Relaxed structures: MoC

The outermost plane of C on both faces of a (10-10) film of MoC was replaced by P or As. The film has 12 atoms in its cell. They relaxed, at the in-plane lattice that an earlier step gave it.

A (10-10) film of MoC, about 8 Å thick, relaxed in PBEsol (GPAW):
12
Lattice="2.8856 0 0 0 5.6753 0 0 0 19.665" pbc="T T F"
C 0 4.256 6.765
Mo 1.443 2.897 7.377
Mo 1.443 5.616 7.377
C 0 1.419 8.133
C 1.443 4.256 8.983
Mo 0 0 9.832
Mo 0 2.838 9.832
C 1.443 1.419 10.682
C 0 4.256 11.532
Mo 1.443 0.059 12.288
Mo 1.443 2.778 12.288
C 0 1.419 12.9

A (10-10) film of MoC, about 8 Å thick, with P for the outermost C, relaxed in PBEsol (GPAW):
12
Lattice="2.8856 0 0 0 5.6753 0 0 0 19.1345" pbc="T T F"
P 0 4.256 5.753
Mo 1.443 0.018 7.172
Mo 1.443 2.819 7.172
C 0 1.419 7.843
C 1.443 4.256 8.655
Mo 0 0 9.567
Mo 0 2.838 9.567
C 1.443 1.419 10.479
C 0 4.256 11.291
Mo 1.443 2.856 11.963
Mo 1.443 5.657 11.963
P 0 1.419 13.381

A (10-10) film of MoC, about 8 Å thick, with As for the outermost C, relaxed in PBEsol (GPAW):
12
Lattice="2.8856 0 0 0 5.6753 0 0 0 19.1345" pbc="T T F"
As 0 4.256 5.503
Mo 1.443 0.019 7.192
Mo 1.443 2.819 7.192
C 0 1.419 7.797
C 1.443 4.256 8.668
Mo 0 0 9.567
Mo 0 2.838 9.567
C 1.443 1.419 10.467
C 0 4.256 11.337
Mo 1.443 2.856 11.942
Mo 1.443 5.656 11.942
As 0 1.419 13.631
